Monoclinic Zr3TiSiAl3 from first principles

This crystal was modelled from Ti4GaAl3 (Pmmm; itself made from TiAl by substitution) by replacing 75% of the Ti by Zr in an ordered pattern, then replacing Ga by Si.

Structure relaxed by PBE in a DFT program. Relaxed separately: the machine-learned potential PET-OMat-S.

Computing times, on virtual CPUs of a shared Intel Xeon (Granite Rapids) server
Method | k-points | One run
PBE | 12×6×4 | 2.5 min on 1 CPU
PET-OMat-S | n/a | under 1 s on 1 CPU
One run is the wall time to compute the 8-atom cell from scratch, at fixed geometry with those k-points, plus any analysis of its bands, orbitals and charges, which differs between methods.

The density of states is a broadened average over interpolated bands, and can be 20% or more from the value at the Fermi level itself. In a related crystal, the density of states at E_F still moved on a denser k-mesh.

The crystal is monoclinic (Pm). Its primitive cell in extended XYZ format, in Å:
8
Lattice="0 2.9723 0 0.0033 0 -5.9685 -8.1843 0 0.0046" pbc="T T T"
Al -8.122 0 -5.963
Al -4.153 0 -0.147
Al -8.131 0 -2.985
Zr -2.199 1.486 -4.465
Zr -5.99 1.486 -4.447
Zr -2.077 1.486 -1.504
Ti -6.092 1.486 -1.508
Si -4.144 0 -2.831

Property | Method and value
Formation energy (eV/atom) | PBE gives −0.449, PET-OMat-S gives −0.449
Volume per atom (Å³) | PBE gives 18.15, PET-OMat-S gives 18.16
Bulk modulus (GPa) | PET-OMat-S gives 108
Density of states at E_F (states/eV per atom) | PBE gives 0.62

It has no band gap in PBE, and the states at the Fermi level are mainly Zr d and Ti d.

At 0 K, PET-OMat-S finds it unstable, with imaginary vibration in a supercell of 64 atoms (down to 33i cm⁻¹).